Relaxed structures: MnGaO3

In MnGaO3, every Mn atom was replaced by Fe, Co or Ni. Each began in the structure of MnGaO3, and the atoms and the lattice relaxed within its symmetry.

MnGaO3 (P63/mmc), spin-polarized, unstable to distortion according to a learned potential, relaxed in r2SCAN (VASP):
{"group": "P6_3/mmc", "cell": {"a": 3.207, "c": 11.733}, "sites": [["Ga", "2c", "1/3", "2/3", 0.25], ["Mn", "2a", 0, 0, 0], ["O", "2b", 0, 0, 0.25], ["O", "4f", "1/3", "2/3", 0.0795]]}

FeGaO3 (P63/mmc), spin-polarized, relaxed in r2SCAN (VASP):
{"group": "P6_3/mmc", "cell": {"a": 3.189, "c": 11.893}, "sites": [["Fe", "2a", 0, 0, 0], ["Ga", "2c", "1/3", "2/3", 0.25], ["O", "2b", 0, 0, 0.25], ["O", "4f", "1/3", "2/3", 0.0823]]}

CoGaO3 (P63/mmc), relaxed in r2SCAN (VASP):
{"group": "P6_3/mmc", "cell": {"a": 3.093, "c": 11.693}, "sites": [["Co", "2a", 0, 0, 0], ["Ga", "2c", "1/3", "2/3", 0.25], ["O", "2b", 0, 0, 0.25], ["O", "4f", "1/3", "2/3", 0.0763]]}

CoGaO3 (P63/mmc), relaxed in PBEsol (VASP):
{"group": "P6_3/mmc", "cell": {"a": 3.087, "c": 11.624}, "sites": [["Co", "2a", 0, 0, 0], ["Ga", "2c", "1/3", "2/3", 0.25], ["O", "2b", 0, 0, 0.25], ["O", "4f", "1/3", "2/3", 0.0747]]}

NiGaO3 (P63/mmc), spin-polarized, relaxed in r2SCAN (VASP):
{"group": "P6_3/mmc", "cell": {"a": 3.138, "c": 11.683}, "sites": [["Ga", "2c", "1/3", "2/3", 0.25], ["Ni", "2a", 0, 0, 0], ["O", "2b", 0, 0, 0.25], ["O", "4f", "1/3", "2/3", 0.0769]]}

NiGaO3 (P63/mmc), held on the lattice of MnGaO3, spin-polarized, relaxed in r2SCAN (VASP):
{"group": "P6_3/mmc", "cell": {"a": 3.208, "c": 11.733}, "sites": [["Ga", "2c", "1/3", "2/3", 0.25], ["Ni", "2a", 0, 0, 0], ["O", "2b", 0, 0, 0.25], ["O", "4f", "1/3", "2/3", 0.0765]]}

NiGaO3 (P63/mmc), held on the lattice of MnGaO3, spin-polarized, relaxed in PBEsol (VASP):
{"group": "P6_3/mmc", "cell": {"a": 3.2, "c": 11.691}, "sites": [["Ga", "2c", "1/3", "2/3", 0.25], ["Ni", "2a", 0, 0, 0], ["O", "2b", 0, 0, 0.25], ["O", "4f", "1/3", "2/3", 0.0747]]}
